Crystal record: SnGeSi4O12 (C2)

SnGeSi4O12 was derived from GeSi2O6 (C2; itself made from SiO2 by substitution) by replacing 50% of the Ge by Sn in an ordered pattern. Its cell repeats the parent's along one axis only, so it is a superlattice, whose gap and energy can be far from those of a well-mixed alloy.

The geometry is from PBEsol (our DFT code, 420 eV cutoff) under symmetry constraints. Single-point runs followed with the hybrid HSE06 (VASP). Values from the machine-learned potential SevenNet-0 follow a separate relaxation.

Computing times, on virtual CPUs of a shared Intel Xeon (Granite Rapids) server
Method | k-points | One run
PBEsol (our DFT code) | 5×5×2 | 1.7 min on 1 CPU
r2SCAN+D3(BJ)-ATM (our DFT code) | 5×5×2 | 68 s on 1 CPU
HSE06 (VASP) | 3×3×1 | not given
SevenNet-0 | n/a | under 1 s on 1 CPU
One run is the wall time to compute the 18-atom cell from scratch, at fixed geometry with those k-points, plus any analysis of its bands, orbitals and charges, which differs between methods.

The crystal is monoclinic (C2). Its primitive cell in extended XYZ format, in Å:
18
Lattice="0 -4.8975 0 -4.4377 2.4487 -0.0223 -0.0572 0 -11.2186" pbc="T T T"
O -2.523 -2.034 -8.741
O -2.54 -2.036 -3.26
O -1.459 -3.78 -10.514
O -1.255 -3.677 -4.942
O -0.669 -1.604 -6.862
O -0.545 -1.571 -1.519
O -3.95 0.878 -9.722
O -3.826 0.844 -4.379
O -3.24 -1.228 -6.299
O -3.036 -1.331 -0.727
O -1.955 0.413 -7.981
O -1.972 0.415 -2.5
Si -2.098 -1.118 -7.458
Si -2.034 -1.132 -1.999
Si -2.461 1.316 -9.242
Si -2.397 -3.567 -3.783
Sn 0 -2.643 0
Ge -0.029 -2.633 -5.609

Band gap (eV): PBEsol gives 3.69, HSE06 gives 5.61
Formation energy (eV/atom): PBEsol gives −2.392, SevenNet-0 gives −2.384
Volume per atom (Å³): PBEsol gives 13.55, SevenNet-0 gives 14.31
Bulk modulus (GPa): SevenNet-0 gives 31

In PBEsol the gap is indirect; the valence edge is mainly O p; the conduction edge is mainly Sn s and O p.

At 0 K, PBEsol finds no imaginary vibration at the zone centre.